Relaxed structures: Pt2CuZn

Films of Pt2CuZn with (11-20) faces were cut to different thicknesses. Each has the bulk's composition, and bare surfaces. The in-plane lattice was held at the bulk's, and all atoms relaxed.

Pt2CuZn (R-3m), relaxed in PBEsol:
{"group": "R-3m", "cell": {"a": 2.763, "c": 25.084}, "sites": [["Cu", "3a", 0, 0, 0], ["Pt", "6c", 0, 0, 0.2497], ["Zn", "3b", 0, 0, 0.5]]}

The (11-20) surface of Pt2CuZn (R-3m), 4.1 Å film, relaxed in r2SCAN:
12
Lattice="8.4933 -0.019 0 -0.9055 4.7458 0 0 0 15.7633" pbc="T T F"
Zn 4.247 -0.009 6.376
Pt 1.941 1.192 6.558
Pt 5.647 3.535 6.558
Cu -0.453 2.373 6.657
Cu 0 0 7.882
Pt 6.094 1.134 7.882
Zn 3.794 2.363 7.882
Pt 1.494 3.592 7.882
Cu -0.453 2.373 9.106
Pt 1.941 1.192 9.205
Pt 5.647 3.535 9.205
Zn 4.247 -0.009 9.387

The (11-20) surface of Pt2CuZn (R-3m), 4.1 Å film, relaxed in PBEsol:
12
Lattice="8.5124 -0.0001 0 -0.8971 4.7015 0 0 0 15.7633" pbc="T T F"
Zn 4.256 0 6.404
Pt 1.936 1.193 6.567
Pt 5.68 3.509 6.567
Cu -0.449 2.351 6.661
Cu 0 0 7.882
Pt 6.121 1.136 7.882
Zn 3.808 2.351 7.882
Pt 1.494 3.565 7.882
Cu -0.449 2.351 9.102
Pt 1.936 1.193 9.196
Pt 5.68 3.509 9.196
Zn 4.256 0 9.36

The (11-20) surface of Pt2CuZn (R-3m), 5.5 Å film, relaxed in r2SCAN:
16
Lattice="8.4933 -0.019 0 -0.9055 4.7458 0 0 0 17.1449" pbc="T T F"
Zn 4.247 -0.009 6.397
Pt 1.907 1.156 6.585
Pt 5.681 3.571 6.585
Cu -0.453 2.373 6.707
Zn 3.794 2.363 7.704
Pt 6.075 1.151 7.817
Pt 1.513 3.576 7.817
Cu 0 0 7.877
Pt 1.966 1.203 9.328
Cu -0.453 2.373 9.268
Pt 5.622 3.524 9.328
Zn 4.247 -0.009 9.441
Cu 0 0 10.438
Pt 6.134 1.198 10.56
Pt 1.454 3.529 10.56
Zn 3.794 2.363 10.748

The (11-20) surface of Pt2CuZn (R-3m), 5.5 Å film, relaxed in PBEsol:
16
Lattice="8.5124 -0.0001 0 -0.8971 4.7015 0 0 0 17.1449" pbc="T T F"
Zn 4.256 0 6.419
Pt 1.909 1.16 6.597
Pt 5.707 3.541 6.597
Cu -0.449 2.351 6.726
Zn 3.808 2.351 7.726
Pt 6.102 1.15 7.829
Pt 1.513 3.552 7.829
Cu 0 0 7.871
Pt 1.962 1.201 9.316
Cu -0.449 2.351 9.274
Pt 5.653 3.5 9.316
Zn 4.256 0 9.419
Cu 0 0 10.419
Pt 6.155 1.19 10.547
Pt 1.46 3.511 10.547
Zn 3.808 2.351 10.726

The (11-20) surface of Pt2CuZn (R-3m), 6.9 Å film, relaxed in r2SCAN:
20
Lattice="8.4933 -0.019 0 -0.9055 4.7458 0 0 0 18.5266" pbc="T T F"
Zn 4.247 -0.009 6.353
Pt 1.906 1.154 6.59
Pt 5.682 3.572 6.59
Cu -0.453 2.373 6.708
Zn 3.794 2.363 7.694
Pt 6.09 1.154 7.835
Pt 1.498 3.572 7.835
Cu 0 0 7.886
Zn 4.247 -0.009 9.263
Pt 1.928 1.214 9.263
Cu -0.453 2.373 9.263
Pt 5.66 3.513 9.263
Cu 0 0 10.64
Pt 6.09 1.154 10.691
Pt 1.498 3.572 10.691
Zn 3.794 2.363 10.832
Cu -0.453 2.373 11.819
Pt 1.906 1.154 11.937
Pt 5.682 3.572 11.937
Zn 4.247 -0.009 12.174

The (11-20) surface of Pt2CuZn (R-3m), 6.9 Å film, relaxed in PBEsol:
20
Lattice="8.5124 -0.0001 0 -0.8971 4.7015 0 0 0 18.5266" pbc="T T F"
Zn 4.256 0 6.39
Pt 1.906 1.157 6.611
Pt 5.71 3.544 6.611
Cu -0.449 2.351 6.728
Zn 3.808 2.351 7.722
Cu 0 0 7.9
Pt 6.116 1.155 7.853
Pt 1.5 3.546 7.853
Zn 4.256 0 9.263
Pt 1.928 1.204 9.263
Cu -0.449 2.351 9.263
Pt 5.687 3.497 9.263
Cu 0 0 10.626
Pt 6.116 1.155 10.673
Pt 1.5 3.546 10.673
Zn 3.808 2.351 10.804
Cu -0.449 2.351 11.798
Pt 1.906 1.157 11.916
Pt 5.71 3.544 11.916
Zn 4.256 0 12.137

The (11-20) surface of Pt2CuZn (R-3m), 8.3 Å film, relaxed in r2SCAN:
24
Lattice="8.4933 -0.019 0 -0.9055 4.7458 0 0 0 19.9082" pbc="T T F"
Zn 4.247 -0.009 6.357
Pt 1.9 1.138 6.571
Pt 5.688 3.589 6.571
Cu -0.453 2.373 6.686
Zn 3.794 2.363 7.65
Pt 6.092 1.169 7.838
Pt 1.496 3.558 7.838
Cu 0 0 7.897
Zn 4.247 -0.009 9.251
Pt 1.933 1.198 9.281
Cu -0.453 2.373 9.272
Pt 5.655 3.528 9.281
Cu 0 0 10.636
Pt 6.108 1.156 10.627
Pt 1.48 3.571 10.627
Zn 3.794 2.363 10.657
Cu -0.453 2.373 12.012
Pt 1.948 1.185 12.07
Pt 5.639 3.541 12.07
Zn 4.247 -0.009 12.258
Cu 0 0 13.222
Pt 6.14 1.216 13.337
Pt 1.447 3.511 13.337
Zn 3.794 2.363 13.551

The (11-20) surface of Pt2CuZn (R-3m), 8.3 Å film, relaxed in PBEsol:
24
Lattice="8.5124 -0.0001 0 -0.8971 4.7015 0 0 0 19.9082" pbc="T T F"
Zn 4.256 0 6.399
Pt 1.9 1.142 6.603
Pt 5.715 3.559 6.603
Cu -0.449 2.351 6.721
Zn 3.808 2.351 7.691
Cu 0 0 7.916
Pt 6.117 1.169 7.86
Pt 1.499 3.532 7.86
Zn 4.256 0 9.258
Pt 1.932 1.19 9.29
Cu -0.449 2.351 9.285
Pt 5.683 3.512 9.29
Cu 0 0 10.624
Pt 6.132 1.161 10.618
Pt 1.484 3.541 10.618
Zn 3.808 2.351 10.65
Pt 1.947 1.182 12.048
Cu -0.449 2.351 11.993
Pt 5.668 3.52 12.048
Zn 4.256 0 12.218
Cu 0 0 13.188
Pt 6.164 1.208 13.306
Pt 1.451 3.493 13.306
Zn 3.808 2.351 13.509
